Relaxed structures: Hf3ZrRu4

The Zr and Hf atoms of Hf3ZrRu4 were arranged in different patterns on the sites that they share. All patterns used one cell of 16 atoms with 8 of these sites, and the atoms and the lattice relaxed.

Hf3ZrRu4 (Pmmm), relaxed in r2SCAN:
{"group": "Pmmm", "cell": {"a": 3.235, "b": 4.578, "c": 9.157}, "sites": [["Hf", "1a", 0, 0, 0], ["Hf", "2r", 0, 0.5, 0.249], ["Ru", "1f", 0.5, 0.5, 0], ["Ru", "1h", 0.5, 0.5, 0.5], ["Ru", "2s", 0.5, 0, 0.2484], ["Zr", "1c", 0, 0, 0.5]]}

Hf3ZrRu4 (Pmmm), relaxed in PBEsol:
{"group": "Pmmm", "cell": {"a": 3.213, "b": 4.547, "c": 9.091}, "sites": [["Hf", "1a", 0, 0, 0], ["Hf", "2r", 0, 0.5, 0.2491], ["Ru", "1f", 0.5, 0.5, 0], ["Ru", "1h", 0.5, 0.5, 0.5], ["Ru", "2s", 0.5, 0, 0.2486], ["Zr", "1c", 0, 0, 0.5]]}

Hf3ZrRu4 (Fmmm), relaxed in PBEsol:
{"group": "Fmmm", "cell": {"a": 6.427, "b": 9.095, "c": 18.177}, "sites": [["Hf", "8c", 0, 0.25, 0.25], ["Hf", "8h", 0, 0.249, 0.5], ["Hf", "8i", 0, 0, 0.375], ["Ru", "8d", 0.25, 0, 0.25], ["Ru", "8g", 0.2491, 0, 0.5], ["Ru", "16j", 0.25, 0.25, 0.125], ["Zr", "8i", 0, 0, 0.125]]}

Hf3ZrRu4 (C2/m), relaxed in PBEsol:
{"group": "C2/m", "cell": {"a": 9.094, "b": 6.427, "c": 10.163, "beta": 116.58}, "sites": [["Hf", "4i", 0.0618, 0, 0.3746], ["Hf", "4i", 0.1868, 0, 0.1247], ["Hf", "4i", 0.1877, 0.5, 0.1245], ["Ru", "8j", 0.0628, 0.2496, 0.8757], ["Ru", "8j", 0.1878, 0.2496, 0.6257], ["Zr", "4i", 0.0628, 0.5, 0.3746]]}
